Monoclinic CaLaCuSe3 from first principles

CaLaCuSe3 was built from CaScCuSe3 (P21/m) by replacing Sc by La.

VASP relaxed the cell in HSE06, with PBE PAW potentials (Ca_sv, Cu, Se, La), a 500 eV cutoff, Gaussian smearing of 0.02 eV, 25% exact exchange screened at 0.2 1/Å, and energies, forces and stresses corrected to twice the k-points along each axis by r2SCAN's change. That geometry also served for LAK (VASP). A copy was also relaxed with r2SCAN (VASP) and the machine-learned potential PET-OMat-S.

Computing times, on virtual CPUs of a shared Intel Xeon server
Method | k-points | One run
HSE06 (VASP) | 2×4×2 | 14 min on 16 CPUs
r2SCAN (VASP) | 4×7×3 | 3.5 min on 12 CPUs
LAK (VASP) | 4×7×3 | 14 min on 4 CPUs
r2SCANh (VASP) | 2×4×2 | 5.1 min on 16 CPUs
PET-OMat-S | n/a | under 1 s on 1 CPU
One run is the wall time to compute the 12-atom cell from scratch, at fixed geometry with those k-points, plus any analysis of its bands, orbitals and charges, which differs between methods. Semilocal runs correct the energies, forces and stresses of HSE06 (VASP) for a coarse k-mesh, and a single run's time leaves them out.

The HSE06 k-mesh is coarse, which can put its gap about 0.05 eV off.

The crystal is monoclinic (P21/m). Its primitive cell in fractional coordinates:
a, b, c = 8.584, 4.1, 9.048 Å; α, β, γ = 90°, 100.02°, 90°
Ca 0.172 0.75 0.2319
Ca 0.828 0.25 0.7681
La 0.6685 0.75 0.1813
La 0.3315 0.25 0.8187
Cu 0.0805 0.75 0.5785
Cu 0.9195 0.25 0.4215
Se 0.0906 0.75 0.8572
Se 0.9094 0.25 0.1428
Se 0.5887 0.75 0.8384
Se 0.4113 0.25 0.1616
Se 0.7849 0.75 0.5063
Se 0.2151 0.25 0.4937

At 0 K, PET-OMat-S finds no imaginary vibration in a supercell of 24 atoms.

Band gap (eV): HSE06 gives 1.42, r2SCAN gives 0.77, LAK gives 0.91
Formation energy (eV/atom): HSE06 gives −1.735, r2SCAN gives −1.750, PET-OMat-S gives −1.519
Volume per atom (Å³): HSE06 gives 26.13, r2SCAN gives 26.11, PET-OMat-S gives 26.29
Bulk modulus (GPa): PET-OMat-S gives 45
Harmonic-mean electron mass (m_e): r2SCAN gives 0.535

In HSE06 the gap is nearly direct; the valence edge is mainly Cu d and Se p; the conduction edge is mainly La d.